Relaxed structures: Ni2In3

Films of Ni2In3 with (10-10) faces were cut to different thicknesses. Each has the bulk's composition, and bare surfaces. The in-plane lattice was held at the bulk's, and all atoms relaxed.

The (10-10) surface of Ni2In3 (P-3m1), 3.8 Å film, relaxed in PBEsol (VASP):
5
Lattice="4.3513 0 0 0 5.2869 0 0 0 15.508" pbc="T T F"
In 0 3.288 6.348
Ni 0 0.77 6.839
In 2.176 0 7.754
Ni 0 4.517 8.669
In 0 1.999 9.16

The (10-10) surface of Ni2In3 (P-3m1), 3.8 Å film, relaxed in LDA (SIESTA):
5
Lattice="4.312 0 0 0 5.2409 0 0 0 15.508" pbc="T T F"
In 0 3.249 6.349
Ni 0 0.765 6.863
In 2.156 0 7.754
Ni 0 4.476 8.645
In 0 1.992 9.16

The (10-10) surface of Ni2In3 (P-3m1), 7.5 Å film, relaxed in PBEsol (VASP):
10
Lattice="4.3513 0 0 0 5.2869 0 0 0 19.2701" pbc="T T F"
In 0 3.32 6.502
Ni 0 0.75 6.727
In 2.176 0.07 7.645
Ni 0 4.547 8.99
In 0 1.844 9.136
In 2.176 3.443 10.134
Ni 2.176 0.74 10.28
In 0 5.217 11.625
Ni 2.176 4.537 12.543
In 2.176 1.967 12.768

The (10-10) surface of Ni2In3 (P-3m1), 7.5 Å film, relaxed in LDA (SIESTA):
10
Lattice="4.312 0 0 0 5.2409 0 0 0 19.2701" pbc="T T F"
In 0 3.289 6.519
Ni 0 0.745 6.756
In 2.156 0.049 7.647
Ni 0 4.52 9.012
In 0 1.836 9.135
In 2.156 3.405 10.135
Ni 2.156 0.721 10.259
In 0 5.191 11.623
Ni 2.156 4.496 12.514
In 2.156 1.952 12.751

The (10-10) surface of Ni2In3 (P-3m1), 11.3 Å film, relaxed in PBEsol (VASP):
15
Lattice="4.3513 0 0 0 5.2869 0 0 0 23.0321" pbc="T T F"
In 0 3.3 6.424
Ni 0 0.707 6.712
In 2.176 0.001 7.647
Ni 0 4.548 9.003
In 0 1.877 9.059
In 2.176 3.432 10.236
Ni 2.176 0.751 10.262
In 0 0 11.516
In 2.176 1.855 12.796
Ni 2.176 4.536 12.77
Ni 0 0.739 14.029
In 0 3.41 13.973
In 2.176 5.286 15.385
Ni 0 4.579 16.32
In 0 1.987 16.608

The (10-10) surface of Ni2In3 (P-3m1), 11.3 Å film, relaxed in LDA (SIESTA):
15
Lattice="4.312 0 0 0 5.2409 0 0 0 23.0321" pbc="T T F"
In 0 3.266 6.457
Ni 0 0.701 6.761
In 2.156 5.223 7.67
Ni 0 4.518 9.034
In 0 1.869 9.076
In 2.156 3.394 10.249
Ni 2.156 0.735 10.269
In 0 0 11.516
In 2.156 1.847 12.783
Ni 2.156 4.505 12.763
Ni 0 0.723 13.998
In 0 3.372 13.956
In 2.156 0.018 15.362
Ni 0 4.54 16.271
In 0 1.975 16.575
